Relaxed structures: CaCuP

One point defect at a time was put into CaCuP: P vacancy; Ca vacancy. The perfect cell has 24 atoms. Its lattice was held, and the atoms relaxed.

CaCuP (P63/mmc), relaxed in r2SCAN+rVV10:
{"group": "P6_3/mmc", "cell": {"a": 4.0, "c": 7.841}, "sites": [["Ca", "2a", 0, 0, 0], ["Cu", "2c", "1/3", "2/3", 0.25], ["P", "2d", "1/3", "2/3", 0.75]]}

A neutral P vacancy in CaCuP (P63/mmc), 24-atom cell, relaxed in r2SCAN:
{"group": "P-6m2", "cell": {"a": 8.022, "c": 7.892}, "sites": [["Ca", "2h", "1/3", "2/3", 0.2572], ["Ca", "6n", 0.3326, 0.1663, 0.2483], ["Cu", "1b", 0, 0, 0.5], ["Cu", "1e", "2/3", "1/3", 0], ["Cu", "3j", 0.1761, 0.3523, 0], ["Cu", "3k", 0.5006, 0.0012, 0.5], ["P", "1f", "2/3", "1/3", 0.5], ["P", "3j", 0.502, 0.0039, 0], ["P", "3k", 0.166, 0.3319, 0.5]]}

A neutral P vacancy in CaCuP (P63/mmc), 24-atom cell, relaxed in PBEsol:
{"group": "P-6m2", "cell": {"a": 7.96, "c": 7.802}, "sites": [["Ca", "2h", "1/3", "2/3", 0.2431], ["Ca", "6n", 0.3333, 0.1666, 0.2509], ["Cu", "1a", 0, 0, 0], ["Cu", "1f", "2/3", "1/3", 0.5], ["Cu", "3j", 0.5004, 0.0009, 0], ["Cu", "3k", 0.1756, 0.3513, 0.5], ["P", "1e", "2/3", "1/3", 0], ["P", "3j", 0.166, 0.332, 0], ["P", "3k", 0.5022, 0.0045, 0.5]]}

A neutral P vacancy in CaCuP (P63/mmc), 24-atom cell, relaxed in r2SCAN+rVV10:
{"group": "P-6m2", "cell": {"a": 8.001, "c": 7.841}, "sites": [["Ca", "2h", "1/3", "2/3", 0.2565], ["Ca", "6n", 0.3325, 0.1663, 0.2483], ["Cu", "1b", 0, 0, 0.5], ["Cu", "1e", "2/3", "1/3", 0], ["Cu", "3j", 0.1752, 0.3505, 0], ["Cu", "3k", 0.5006, 0.0011, 0.5], ["P", "1f", "2/3", "1/3", 0.5], ["P", "3j", 0.5019, 0.0038, 0], ["P", "3k", 0.166, 0.332, 0.5]]}

A neutral Ca vacancy in CaCuP (P63/mmc), 24-atom cell, relaxed in r2SCAN+rVV10:
{"group": "P-3m1", "cell": {"a": 8.001, "c": 7.841}, "sites": [["Ca", "1a", 0, 0, 0], ["Ca", "3e", 0, 0.5, 0], ["Ca", "3f", 0, 0.5, 0.5], ["Cu", "2d", "1/3", "2/3", 0.2441], ["Cu", "6i", 0.1634, 0.3269, 0.7416], ["P", "2d", "1/3", "2/3", 0.7436], ["P", "6i", 0.1677, 0.3355, 0.2464]]}
